Monoclinic Mg3MnGe2O8 from first principles

The starting structure is that of Mg3FeSi2O8 (P21/c), with Fe replaced by Mn, and Si replaced by Ge.

Method
VASP relaxed the atoms and the lattice in PBE+U, with PBE PAW potentials (O, Mg, Mn_pv, Ge_d), a 520 eV cutoff, Gaussian smearing of 0.05 eV, U = 3.9 eV on Mn d and 6×2×4 k-points along the computed cell's own vectors. r2SCAN was run once at that geometry, with no U, from the same starting spins. The spins are collinear and spin–orbit coupling is left out, so no moment has an orbital part. An atom's moment is the part within a sphere round it, so the atoms' moments needn't add up to the cell's. In a test, such moments on V to Ni lay typically 0.2 to 0.4 μB from measured ordered moments. In a test, a search of spin orders like the one below ended with antiparallel spins for three in four known antiferromagnets, and with parallel ones for seven in eight ferromagnets.

Computing times, on virtual CPUs of a shared server
Method | k-points | Work | Runs | Total CPU time
PBE+U (VASP) | 6×2×4 | 1 cell of 28 atoms, relaxed | 3 | 2.1 h
r2SCAN (VASP) | 6×2×4 | 1 cell of 28 atoms, fixed geometry | 1 | 83 min
A total includes any relaxation, mostly from another method's geometry, and further runs for band edges, spin states, other properties or references, whose cells and meshes can differ.

The PBE+U formation energy is against the pure elements, each relaxed by the same method but with no U on Mn. It includes the fitted corrections of Wang et al. (2021) that the Materials Project uses: −0.687 eV for each O and −1.668 eV for each Mn. In a test on known compounds, such values lay typically 0.05 eV per atom from measured enthalpies, and over 0.18 in one case of ten. It doesn't show whether the crystal is stable against other compounds.

Results
Net spin moment of the 28-atom cell: PBE+U gives 10.00 μB, r2SCAN gives 9.97 μB
Formation energy: PBE+U gives −2.572 eV/atom
Volume: PBE+U gives 11.61 Å³ per atom

In PBE+U the state given has parallel spins, and a gap at the computed k-points. Its spins started with sizes of 5 μB on Mn. The crystal was first relaxed from a start with parallel spins, and one other pattern of signs was then tried at that geometry. The first state is the one given. The other had antiparallel spins that cancel, and lay within 1 meV per atom of Mn of it, above or below. So small a difference leaves the true order open. The relaxation kept the symmetry of the atoms and their starting spins. Any distortions of under 0.02 Å were then averaged out.

Structure
The crystal is monoclinic (P21/c). Its 28-atom cell in POSCAR format:
Mg3MnGe2O8
1.0
5.021 0 0.0008
0 10.4984 0
-4.9883 0 6.1644
O Mg Mn Ge
16 6 2 4
Direct
0.5487 0.5962 0.2602
0.4513 0.0962 0.2398
0.4513 0.4038 0.7398
0.5487 0.9038 0.7602
0.9607 0.942 0.2421
0.0393 0.442 0.2579
0.0393 0.058 0.7579
0.9607 0.558 0.7421
0.808 0.6693 0.0316
0.192 0.1693 0.4684
0.7509 0.3343 0.5156
0.2491 0.8343 0.9844
0.192 0.3307 0.9684
0.808 0.8307 0.5316
0.2491 0.6657 0.4844
0.7509 0.1657 0.0156
0 0.5 0.5
0 0 0
0.7476 0.7769 0.2545
0.2524 0.2769 0.2455
0.2524 0.2231 0.7455
0.7476 0.7231 0.7545
0.5 0.5 0
0.5 0 0.5
0.1967 0.5974 0.2587
0.8033 0.0974 0.2413
0.8033 0.4026 0.7413
0.1967 0.9026 0.7587

Spin moments in μB, in the same order of atoms:
PBE+U: 0.02 0.02 0.02 0.02 0.02 0.02 0.02 0.02 0.02 0.02 0.00 0.00 0.02 0.02 0.00 0.00 0.00 0.00 0.00 0.00 0.00 0.00 4.62 4.62 0.01 0.01 0.01 0.01
r2SCAN: 0.03 0.03 0.03 0.03 0.03 0.03 0.03 0.03 0.03 0.03 0.01 0.01 0.03 0.03 0.01 0.01 0.00 0.00 0.00 0.00 0.00 0.00 4.54 4.54 0.01 0.01 0.01 0.01